Relaxed structures: In5AsSb4

One point defect at a time was put into In5AsSb4: As-on-In antisite (next to 2 As and 2 Sb); Sb vacancy (site 1 of 2); Sb vacancy (site 2 of 2). The perfect cell has 30 atoms. Its lattice was held, and the atoms relaxed.

In5AsSb4 (Cm), relaxed in r2SCAN:
{"group": "Cm", "cell": {"a": 7.911, "b": 22.885, "c": 4.583, "beta": 125.41}, "sites": [["As", "2a", 0.2491, 0.5, 0.7491], ["In", "2a", 0.0246, 0.5, 0.0248], ["In", "4b", 0.4933, 0.2006, 0.9934], ["In", "4b", 0.4942, 0.4065, 0.9942], ["Sb", "4b", 0.2493, 0.3031, 0.7492], ["Sb", "4b", 0.2513, 0.0973, 0.7512]]}

In5AsSb4 (Cm), relaxed in PBEsol:
{"group": "Cm", "cell": {"a": 7.866, "b": 22.757, "c": 4.563, "beta": 125.46}, "sites": [["As", "2a", 0.2484, 0.5, 0.7485], ["In", "2a", 0.0246, 0.5, 0.0248], ["In", "4b", 0.4935, 0.2007, 0.9935], ["In", "4b", 0.4945, 0.4066, 0.9945], ["Sb", "4b", 0.2492, 0.3032, 0.7491], ["Sb", "4b", 0.2513, 0.0973, 0.7512]]}

A neutral As-on-In antisite (next to 2 As and 2 Sb) in In5AsSb4 (Cm), 30-atom cell, relaxed in r2SCAN:
30
Lattice="-4.5834 0 -6.4474 -9.1669 0 6.4474 2.2917 11.4423 3.2237" pbc="T T T"
In -6.952 0 -3.114
As -2.298 0 -3.005
As -4.694 0 -1.713
Sb -4.618 9.232 -1.671
As -9.15 0 -1.597
Sb -4.624 4.51 -1.646
In -4.625 2.123 -0.107
In -4.615 6.876 -0.085
In -9.14 2.116 0
In -9.156 6.846 -0.025
Sb -6.847 2.229 1.639
Sb -2.326 2.21 1.553
Sb -2.332 6.932 1.578
Sb -6.872 6.954 1.632
Sb -11.454 2.116 1.672
Sb -11.421 6.901 1.665
In -2.324 4.566 3.139
In -2.333 9.32 3.116
In -11.438 4.526 3.248
In -6.864 4.597 3.199
In -11.447 9.342 3.176
In -6.848 9.327 3.224
In -6.794 0 3.393
As -9.064 0 4.769
Sb -9.129 4.541 4.888
Sb -4.58 4.488 4.856
Sb -4.555 9.213 4.862
Sb -9.162 9.326 4.895
In -9.155 2.1 6.4
In -9.146 6.917 6.472

A neutral As-on-In antisite (next to 2 As and 2 Sb) in In5AsSb4 (Cm), 30-atom cell, relaxed in PBEsol:
30
Lattice="-4.5635 0 -6.4073 -9.1269 0 6.4073 2.2817 11.3783 3.2037" pbc="T T T"
In -6.919 0 -3.091
As -2.284 0 -2.982
As -4.653 0 -1.714
Sb -4.599 9.178 -1.656
As -9.112 0 -1.589
Sb -4.604 4.483 -1.634
In -4.601 2.108 -0.106
In -4.596 6.835 -0.08
In -9.102 2.103 0.005
In -9.116 6.806 -0.025
Sb -2.317 2.2 1.547
Sb -6.814 2.218 1.626
Sb -6.843 6.919 1.623
Sb -2.322 6.896 1.57
Sb -11.406 2.106 1.659
Sb -11.37 6.864 1.655
In -2.314 4.544 3.123
In -2.319 9.271 3.097
In -11.388 4.5 3.228
In -6.834 4.573 3.179
In -11.401 9.291 3.157
In -6.82 9.275 3.209
In -6.767 0 3.369
As -9.044 0 4.724
Sb -4.561 4.459 4.827
Sb -4.532 9.161 4.83
Sb -9.088 4.514 4.859
Sb -9.124 9.272 4.862
In -9.119 2.087 6.361
In -9.106 6.878 6.431

A neutral Sb vacancy (site 1 of 2) in In5AsSb4 (Cm), 30-atom cell, relaxed in r2SCAN:
29
Lattice="-4.5834 0 -6.4474 -9.1669 0 6.4474 2.2917 11.4423 3.2237" pbc="T T T"
As -4.622 0.007 -1.586
As -9.15 0.08 -1.595
Sb -4.599 4.519 -1.615
Sb -4.584 9.162 -1.615
In -9.122 2.22 0.006
In -4.69 2.186 0.004
In -4.583 6.815 0.036
In -9.178 6.925 0.022
In -4.596 11.407 0.149
In -0.062 11.423 0.133
In 0.053 1.733 0.273
Sb -2.077 6.868 1.349
Sb -11.642 6.85 1.415
Sb -2.348 2.242 1.628
Sb -6.894 6.988 1.682
Sb -11.376 2.38 1.755
Sb -6.936 2.454 1.807
In -2.28 4.677 3.115
In -11.487 9.196 3.085
In -2.239 9.2 3.086
In -6.89 9.383 3.202
In -6.811 0.057 3.321
In -11.253 4.854 3.46
In -7.098 4.842 3.572
Sb -9.206 9.123 4.808
Sb -4.54 9.235 4.793
Sb -4.55 4.59 4.856
In -9.13 6.305 5.675
As -6.864 11.411 7.988

A neutral Sb vacancy (site 1 of 2) in In5AsSb4 (Cm), 30-atom cell, relaxed in PBEsol:
29
Lattice="-4.5635 0 -6.4073 -9.1269 0 6.4073 2.2817 11.3783 3.2037" pbc="T T T"
As -4.599 0.006 -1.569
As -9.113 0.078 -1.585
Sb -4.571 4.495 -1.605
Sb -4.56 9.102 -1.593
In -9.081 2.208 0.004
In -4.661 2.175 0.011
In -9.161 6.89 0.028
In -4.551 6.77 0.055
In -0.063 11.363 0.139
In -4.571 11.339 0.158
In 0.057 1.734 0.277
Sb -2.032 6.84 1.322
Sb -2.338 2.232 1.633
Sb -6.875 6.954 1.67
Sb -11.318 2.38 1.754
Sb -6.904 2.445 1.794
In -2.266 4.668 3.091
In -11.434 9.148 3.074
In -2.218 9.143 3.072
In -6.871 9.333 3.194
In -6.779 0.053 3.297
In -11.205 4.848 3.424
In -7.064 4.808 3.535
Sb -4.531 4.569 4.826
Sb -9.17 9.051 4.803
Sb -4.519 9.178 4.756
In -9.107 6.215 5.584
Sb -7.075 6.822 7.792
As -6.829 11.348 7.935

A neutral Sb vacancy (site 2 of 2) in In5AsSb4 (Cm), 30-atom cell, relaxed in r2SCAN:
29
Lattice="-4.5834 0 -6.4474 -9.1669 0 6.4474 2.2917 11.4423 3.2237" pbc="T T T"
In -2.352 0.015 -2.978
In -6.827 0.056 -3.007
Sb -4.51 4.58 -1.569
Sb -4.583 9.272 -1.56
As -4.636 0.154 -1.443
In -9.451 2.146 -0.261
In -0.096 2.188 -0.092
In -9.123 6.932 0.005
In -4.604 6.914 0.022
In -4.779 2.349 0.206
Sb -11.534 2.217 1.646
Sb -11.463 6.926 1.601
Sb -2.237 6.958 1.585
As -6.858 11.361 1.602
Sb -2.33 2.286 1.677
Sb -6.859 6.632 1.713
In -6.656 3.737 2.773
In -11.357 4.584 3.212
In -2.209 4.644 3.232
In -6.876 9.152 3.208
In -11.473 9.296 3.19
In -2.291 9.335 3.205
In -6.904 0.392 3.302
Sb -8.937 4.434 4.649
As -9.2 0.02 4.83
Sb -4.6 4.561 4.756
Sb -9.188 9.231 4.864
Sb -4.579 9.363 4.892
In -9.116 6.787 6.314

A neutral Sb vacancy (site 2 of 2) in In5AsSb4 (Cm), 30-atom cell, relaxed in PBEsol:
29
Lattice="-4.5635 0 -6.4073 -9.1269 0 6.4073 2.2817 11.3783 3.2037" pbc="T T T"
In -2.35 0.031 -2.952
In -6.792 0.062 -2.989
Sb -4.492 4.546 -1.544
Sb -4.563 9.219 -1.549
As -4.62 0.163 -1.421
In -9.397 2.148 -0.255
In -0.099 2.193 -0.107
In -9.079 6.895 0.019
In -4.593 6.874 0.032
In -4.794 2.334 0.239
Sb -11.495 2.212 1.63
Sb -11.42 6.887 1.593
Sb -2.224 6.913 1.567
As -6.825 11.295 1.587
Sb -2.324 2.279 1.659
Sb -6.831 6.561 1.731
In -6.615 3.655 2.723
In -11.307 4.557 3.202
In -2.198 4.618 3.22
In -6.847 9.093 3.19
In -11.422 9.248 3.169
In -2.276 9.276 3.179
In -6.861 0.389 3.283
Sb -8.867 4.419 4.59
Sb -4.601 4.555 4.707
As -9.154 0.026 4.788
Sb -9.149 9.193 4.835
Sb -4.553 9.31 4.863
In -9.073 6.751 6.261
